Relaxed structures: In4Al3Sb2As5

Biaxial strain was applied to In4Al3Sb2As5 in the (10-10) plane. Positive strain is tensile. Indices refer to the conventional cell of the ordered crystal (R3m). The atoms and the rest of the lattice relaxed, so that the only stress is the imposed one.

In4Al3Sb2As5 (R3m), -0.8% biaxial strain in the (10-10) plane, relaxed in r2SCAN (VASP):
{"group": "Cm", "cell": {"a": 7.464, "b": 4.249, "c": 24.478, "beta": 95.57}, "sites": [["Al", "2a", 0.1766, 0.5, 0.0301], ["Al", "2a", 0.2519, 0, 0.7568], ["Al", "2a", 0.3931, 0, 0.1772], ["As", "2a", 0, 0, 0.002], ["As", "2a", 0.0754, 0.5, 0.7289], ["As", "2a", 0.1401, 0, 0.4216], ["As", "2a", 0.2852, 0, 0.8569], ["As", "2a", 0.4252, 0, 0.2773], ["In", "2a", 0.0418, 0.5, 0.621], ["In", "2a", 0.1053, 0, 0.3138], ["In", "2a", 0.3202, 0.5, 0.4582], ["In", "2a", 0.4653, 0.5, 0.8936], ["Sb", "2a", 0.2127, 0.5, 0.1393], ["Sb", "2a", 0.3572, 0.5, 0.5733]]}

In4Al3Sb2As5 (R3m), -0.8% biaxial strain in the (10-10) plane, relaxed in PBEsol (VASP):
{"group": "Cm", "cell": {"a": 7.457, "b": 4.241, "c": 24.401, "beta": 95.56}, "sites": [["Al", "2a", 0.1766, 0.5, 0.0297], ["Al", "2a", 0.2517, 0, 0.7566], ["Al", "2a", 0.3933, 0, 0.177], ["As", "2a", 0.075, 0.5, 0.7292], ["As", "2a", 0.14, 0, 0.4217], ["As", "2a", 0.2849, 0, 0.8571], ["As", "2a", 0.4253, 0, 0.2776], ["As", "2a", 0.4999, 0.5, 0.0021], ["In", "2a", 0.0428, 0.5, 0.6212], ["In", "2a", 0.1054, 0, 0.3137], ["In", "2a", 0.32, 0.5, 0.458], ["In", "2a", 0.4651, 0.5, 0.8937], ["Sb", "2a", 0.2128, 0.5, 0.1391], ["Sb", "2a", 0.3572, 0.5, 0.5732]]}

In4Al3Sb2As5 (R3m), -1.6% biaxial strain in the (10-10) plane, relaxed in r2SCAN (VASP):
{"group": "Cm", "cell": {"a": 7.509, "b": 4.215, "c": 24.273, "beta": 95.39}, "sites": [["Al", "2a", 0.1763, 0.5, 0.0299], ["Al", "2a", 0.2514, 0, 0.7566], ["Al", "2a", 0.3938, 0, 0.177], ["As", "2a", 0.0744, 0.5, 0.7293], ["As", "2a", 0.1398, 0, 0.4218], ["As", "2a", 0.2847, 0, 0.857], ["As", "2a", 0.4248, 0, 0.2775], ["As", "2a", 0.4993, 0.5, 0.0023], ["In", "2a", 0.0431, 0.5, 0.6209], ["In", "2a", 0.106, 0, 0.3136], ["In", "2a", 0.321, 0.5, 0.458], ["In", "2a", 0.466, 0.5, 0.8935], ["Sb", "2a", 0.2123, 0.5, 0.1394], ["Sb", "2a", 0.3572, 0.5, 0.5734]]}

In4Al3Sb2As5 (R3m), -1.6% biaxial strain in the (10-10) plane, relaxed in PBEsol (VASP):
{"group": "Cm", "cell": {"a": 7.504, "b": 4.207, "c": 24.196, "beta": 95.38}, "sites": [["Al", "2a", 0.1764, 0.5, 0.0294], ["Al", "2a", 0.2511, 0, 0.7564], ["Al", "2a", 0.3941, 0, 0.1768], ["As", "2a", 0.0739, 0.5, 0.7295], ["As", "2a", 0.1394, 0, 0.4219], ["As", "2a", 0.2845, 0, 0.8573], ["As", "2a", 0.4249, 0, 0.2778], ["As", "2a", 0.4992, 0.5, 0.0024], ["In", "2a", 0.044, 0.5, 0.6212], ["In", "2a", 0.1062, 0, 0.3135], ["In", "2a", 0.3206, 0.5, 0.4578], ["In", "2a", 0.4659, 0.5, 0.8935], ["Sb", "2a", 0.2125, 0.5, 0.1392], ["Sb", "2a", 0.3572, 0.5, 0.5733]]}

In4Al3Sb2As5 (R3m), -2.4% biaxial strain in the (10-10) plane, relaxed in r2SCAN (VASP):
{"group": "Cm", "cell": {"a": 7.554, "b": 4.181, "c": 24.067, "beta": 95.2}, "sites": [["Al", "2a", 0.1759, 0.5, 0.0296], ["Al", "2a", 0.2507, 0, 0.7564], ["Al", "2a", 0.3949, 0, 0.1767], ["As", "2a", 0.0732, 0.5, 0.7296], ["As", "2a", 0.1394, 0, 0.4219], ["As", "2a", 0.2845, 0, 0.8572], ["As", "2a", 0.4241, 0, 0.2776], ["As", "2a", 0.4984, 0.5, 0.0025], ["In", "2a", 0.0444, 0.5, 0.6209], ["In", "2a", 0.1064, 0, 0.3133], ["In", "2a", 0.3217, 0.5, 0.4577], ["In", "2a", 0.467, 0.5, 0.8934], ["Sb", "2a", 0.2123, 0.5, 0.1395], ["Sb", "2a", 0.3572, 0.5, 0.5735]]}

In4Al3Sb2As5 (R3m), -2.4% biaxial strain in the (10-10) plane, relaxed in PBEsol (VASP):
{"group": "Cm", "cell": {"a": 7.552, "b": 4.173, "c": 23.991, "beta": 95.2}, "sites": [["Al", "2a", 0.1761, 0.5, 0.029], ["Al", "2a", 0.2503, 0, 0.7562], ["Al", "2a", 0.3952, 0, 0.1765], ["As", "2a", 0.0724, 0.5, 0.73], ["As", "2a", 0.1394, 0, 0.4221], ["As", "2a", 0.2842, 0, 0.8575], ["As", "2a", 0.4244, 0, 0.278], ["As", "2a", 0.4982, 0.5, 0.0027], ["In", "2a", 0.0451, 0.5, 0.6212], ["In", "2a", 0.1069, 0, 0.3132], ["In", "2a", 0.3218, 0.5, 0.4576], ["In", "2a", 0.4668, 0.5, 0.8934], ["Sb", "2a", 0.2124, 0.5, 0.1393], ["Sb", "2a", 0.3569, 0.5, 0.5735]]}

In4Al3Sb2As5 (R3m), -2.4% biaxial strain in the (10-10) plane, other dimensions held, relaxed in r2SCAN (VASP):
{"group": "Cm", "cell": {"a": 7.419, "b": 4.181, "c": 24.097, "beta": 95.89}, "sites": [["Al", "2a", 0.1056, 0.5, 0.8231], ["Al", "2a", 0.2498, 0.5, 0.2436], ["Al", "2a", 0.3237, 0, 0.9704], ["As", "2a", 0.001, 0, 0.9976], ["As", "2a", 0.0747, 0.5, 0.7226], ["As", "2a", 0.2152, 0.5, 0.1431], ["As", "2a", 0.3593, 0.5, 0.5782], ["As", "2a", 0.4271, 0, 0.2705], ["In", "2a", 0.0333, 0, 0.1065], ["In", "2a", 0.1775, 0, 0.5417], ["In", "2a", 0.3929, 0.5, 0.6863], ["In", "2a", 0.4581, 0, 0.3788], ["Sb", "2a", 0.1443, 0, 0.4267], ["Sb", "2a", 0.2876, 0, 0.8609]]}

In4Al3Sb2As5 (R3m), -2.4% biaxial strain in the (10-10) plane, other dimensions held, relaxed in PBEsol (VASP):
{"group": "Cm", "cell": {"a": 7.405, "b": 4.173, "c": 24.021, "beta": 95.9}, "sites": [["Al", "2a", 0.1764, 0.5, 0.029], ["Al", "2a", 0.2497, 0, 0.7563], ["Al", "2a", 0.3945, 0, 0.1766], ["As", "2a", 0.0722, 0.5, 0.73], ["As", "2a", 0.1408, 0, 0.4219], ["As", "2a", 0.2844, 0, 0.8572], ["As", "2a", 0.4256, 0, 0.2776], ["As", "2a", 0.4989, 0.5, 0.0025], ["In", "2a", 0.0433, 0.5, 0.6217], ["In", "2a", 0.1073, 0, 0.3135], ["In", "2a", 0.3225, 0.5, 0.4579], ["In", "2a", 0.4663, 0.5, 0.8937], ["Sb", "2a", 0.2123, 0.5, 0.1388], ["Sb", "2a", 0.3557, 0.5, 0.5732]]}
